Relaxed structures: InSb3Te6

In InSb3Te6, one Te atom in 24 (site 2 of 6) was replaced by Cl, As or I. All runs used one cell of 40 atoms, in which the atoms and the lattice relaxed.

Cl substituting for Te (site 2 of 6) in InSb3Te6 (R3m), 1 in 24, relaxed in r2SCAN+D3(BJ):
40
Lattice="4.2706 7.3969 0 4.2701 -7.3966 0.0011 -4.2727 2.4668 -20.4884" pbc="T T T"
Sb -0.002 0.001 -18.563
Sb -2.136 3.7 -18.506
Sb 2.132 3.701 -18.505
Sb -0.002 7.397 -18.506
Te -0.003 -2.442 -16.83
Te -2.119 1.224 -16.831
Te 2.114 1.224 -16.83
Te -0.002 4.933 -16.812
Te 4.267 2.468 -13.918
Te 2.141 -1.236 -13.672
Te -0.003 2.476 -13.672
Te 2.125 6.161 -13.672
In 2.032 -3.754 -12.294
In 4.268 0.117 -12.294
In 2.231 3.643 -12.292
In -0.002 0.001 -12.188
Te 2.15 1.241 -10.279
Te 6.391 1.242 -10.278
Te 4.271 4.915 -10.279
Te 4.27 -2.465 -10.026
Sb 2.181 -1.259 -8.298
Sb -0.001 2.52 -8.297
Sb 4.27 2.466 -8.283
Sb 2.087 6.138 -8.297
Cl -0.003 0.002 -6.729
Te 2.129 -3.702 -6.58
Te 4.27 0.007 -6.58
Te 2.14 3.696 -6.581
Te 4.271 -2.466 -3.682
Te 2.113 1.219 -3.707
Te 6.429 1.219 -3.706
Te 4.271 4.957 -3.707
Sb 4.271 2.465 -2.057
Sb 4.271 -4.932 -1.975
Sb 2.136 -1.233 -1.976
Sb 6.406 -1.233 -1.975
Te 0 0 -0.009
Te 4.271 0.013 -0.027
Te 2.147 3.692 -0.028
Te 6.395 3.692 -0.027

Cl substituting for Te (site 2 of 6) in InSb3Te6 (R3m), 1 in 24, relaxed in PBE+D3(BJ):
40
Lattice="4.2663 7.3894 0 4.2663 -7.3894 0.0005 -4.2673 2.4637 -19.7633" pbc="T T T"
Te -0.001 -4.926 -19.758
Sb -0.001 0.001 -17.842
Sb -2.132 3.697 -17.78
Sb 2.129 3.697 -17.78
Sb -0.001 7.387 -17.78
Te -0.001 -2.435 -16.089
Te -2.11 1.218 -16.089
Te 2.108 1.218 -16.089
Te -0.001 4.927 -16.069
Te 4.265 2.464 -13.538
Te 2.139 -1.235 -13.351
Te -0.001 2.471 -13.35
Te 2.126 6.155 -13.35
In 2.053 -3.74 -11.906
In 4.265 0.092 -11.906
In 2.21 3.65 -11.905
In -0.001 0 -11.828
Te 0 -2.471 -9.91
Te -2.14 1.236 -9.91
Te 2.14 1.235 -9.91
Te 4.266 -2.463 -9.719
Sb 2.174 -1.255 -7.972
Sb 0 2.511 -7.972
Sb 2.091 6.134 -7.972
Sb 4.266 2.463 -7.931
Cl 0 0 -6.437
Te 2.132 -3.695 -6.217
Te 4.266 0.001 -6.217
Te 2.134 3.694 -6.217
Te 4.266 -2.463 -3.677
Te 2.104 1.215 -3.698
Te 6.428 1.215 -3.698
Te 4.266 4.959 -3.698
Sb 4.266 2.463 -2.039
Sb 4.266 -4.926 -1.944
Sb 2.133 -1.232 -1.944
Sb 6.399 -1.232 -1.944
Te 4.266 0.018 -0.02
Te 2.149 3.686 -0.02
Te 6.384 3.686 -0.02

As substituting for Te (site 2 of 6) in InSb3Te6 (R3m), 1 in 24, relaxed in r2SCAN+D3(BJ):
{"group": "R3m", "cell": {"a": 8.497, "c": 61.116}, "sites": [["As", "3a", 0, 0, 0.109], ["In", "3a", 0, 0, 0.1996], ["In", "9b", 0.0099, 0.505, 0.1984], ["Sb", "3a", 0, 0, 0.3013], ["Sb", "3a", 0, 0, 0.7005], ["Sb", "3a", 0, 0, 0.8016], ["Sb", "9b", 0.0001, 0.5, 0.6995], ["Sb", "9b", 0.0203, 0.5101, 0.8001], ["Sb", "9b", 0.1669, 0.3338, 0.6343], ["Te", "3a", 0, 0, 0.0004], ["Te", "3a", 0, 0, 0.3942], ["Te", "3a", 0, 0, 0.5017], ["Te", "3a", 0, 0, 0.6065], ["Te", "3a", 0, 0, 0.8882], ["Te", "9b", 0.0007, 0.5003, 0.6065], ["Te", "9b", 0.0013, 0.5006, 0.8908], ["Te", "9b", 0.167, 0.3341, 0.334], ["Te", "9b", 0.1678, 0.3355, 0.8339], ["Te", "9b", 0.168, 0.3359, 0.4403], ["Te", "9b", 0.1684, 0.3367, 0.7279]]}

As substituting for Te (site 2 of 6) in InSb3Te6 (R3m), 1 in 24, relaxed in PBE+D3(BJ):
{"group": "R3m", "cell": {"a": 8.495, "c": 58.92}, "sites": [["As", "3a", 0, 0, 0.1064], ["In", "3a", 0, 0, 0.2005], ["In", "9b", 0.0083, 0.5042, 0.1991], ["Sb", "3a", 0, 0, 0.3001], ["Sb", "3a", 0, 0, 0.7014], ["Sb", "3a", 0, 0, 0.8012], ["Sb", "9b", 0.0004, 0.5002, 0.7002], ["Sb", "9b", 0.0198, 0.5099, 0.7992], ["Sb", "9b", 0.1668, 0.3336, 0.6332], ["Te", "3a", 0, 0, 0.0003], ["Te", "3a", 0, 0, 0.3962], ["Te", "3a", 0, 0, 0.5012], ["Te", "3a", 0, 0, 0.604], ["Te", "3a", 0, 0, 0.8911], ["Te", "9b", 0.0008, 0.5004, 0.604], ["Te", "9b", 0.1667, 0.3334, 0.2266], ["Te", "9b", 0.1674, 0.3348, 0.3339], ["Te", "9b", 0.1675, 0.335, 0.4385], ["Te", "9b", 0.1675, 0.3351, 0.8343], ["Te", "9b", 0.1694, 0.3388, 0.7302]]}

I substituting for Te (site 2 of 6) in InSb3Te6 (R3m), 1 in 24, relaxed in r2SCAN+D3(BJ):
40
Lattice="4.2787 7.411 0 4.2789 -7.4111 -0.0003 -4.278 2.4699 -20.675" pbc="T T T"
Te 4.28 2.47 -20.653
Te -2.136 -1.234 -20.649
Te 2.138 -1.234 -20.649
Te 0.001 2.467 -20.649
Sb 0.001 -0.001 -18.681
Sb -2.138 3.705 -18.655
Sb 2.14 3.705 -18.655
Sb 0.001 7.41 -18.655
Te 0.001 -2.456 -16.973
Te -2.126 1.227 -16.973
Te 2.128 1.227 -16.973
Te 0.001 4.94 -16.965
Te 4.28 2.47 -14.062
Te 2.143 -1.237 -13.824
Te 0.001 2.473 -13.824
Te 2.137 6.174 -13.824
In 2.045 -3.761 -12.45
In 4.28 0.109 -12.45
In 2.236 3.65 -12.451
In 0.001 0 -12.333
Te 0 -2.49 -10.43
Te -2.157 1.245 -10.43
Te 2.156 1.245 -10.43
Te 4.279 -2.47 -10.25
Sb 2.216 -1.28 -8.475
Sb 0 2.559 -8.475
Sb 2.063 6.131 -8.475
Sb 4.279 2.47 -8.445
Te 2.142 -3.704 -6.746
Te 4.279 -0.003 -6.746
Te 2.136 3.707 -6.746
I 0 0 -6.531
Te 4.279 -2.47 -3.655
Te 2.158 1.246 -3.636
Te 6.4 1.246 -3.636
Te 4.279 4.919 -3.636
Sb 4.279 -4.937 -1.944
Sb 2.143 -1.237 -1.944
Sb 6.415 -1.237 -1.944
Sb 4.279 2.47 -1.934

I substituting for Te (site 2 of 6) in InSb3Te6 (R3m), 1 in 24, relaxed in PBE+D3(BJ):
40
Lattice="4.2758 7.4059 0 4.2759 -7.406 0.0002 -4.2764 2.469 -19.8668" pbc="T T T"
Te 4.276 2.469 -19.854
Te -2.134 -1.232 -19.845
Te 2.133 -1.232 -19.845
Te 0 2.464 -19.845
Sb 0 0 -17.882
Sb -2.136 3.704 -17.864
Sb 2.136 3.704 -17.864
Sb 0 7.404 -17.864
Te 0 -2.452 -16.163
Te -2.124 1.226 -16.163
Te 2.123 1.226 -16.163
Te 0 4.938 -16.158
Te 4.275 2.469 -13.618
Te 2.137 -1.234 -13.446
Te -0.001 2.468 -13.446
Te 2.138 6.172 -13.446
In 2.065 -3.745 -12.003
In 4.275 0.084 -12.003
In 2.21 3.662 -12.002
In -0.001 0 -11.908
Te 0 -2.478 -9.996
Te -2.147 1.239 -9.996
Te 2.146 1.239 -9.996
Te 4.276 -2.469 -9.915
Sb 2.219 -1.281 -8.102
Sb 0 2.563 -8.102
Sb 2.056 6.125 -8.102
Sb 4.275 2.469 -8.013
Te 2.145 -3.699 -6.314
Te 4.276 -0.008 -6.314
Te 2.131 3.707 -6.314
I 0 0 -6.23
Te 4.276 -2.469 -3.674
Te 2.165 1.249 -3.638
Te 6.388 1.249 -3.638
Te 4.276 4.907 -3.638
Sb 4.276 -4.933 -1.932
Sb 2.142 -1.237 -1.932
Sb 6.41 -1.237 -1.932
Sb 4.276 2.469 -1.905
